Relaxed structures: LaAu3As2

In LaAu3As2, every La atom was replaced by Y or Lu. Each began in the structure of LaAu3As2, and the atoms and the lattice relaxed within its symmetry.

LuAu3As2 (C2/m), held on the lattice of LaAu3As2, relaxed in PBEsol (VASP):
{"group": "C2/m", "cell": {"a": 16.1, "b": 4.411, "c": 7.783, "beta": 115.36}, "sites": [["As", "4i", 0.024, 0.5, 0.2482], ["As", "4i", 0.2102, 0, 0.6506], ["Au", "4i", 0.0684, 0, 0.8495], ["Au", "4i", 0.1093, 0.5, 0.6136], ["Au", "4i", 0.1926, 0.5, 0.0021], ["Lu", "4i", 0.152, 0, 0.2599]]}
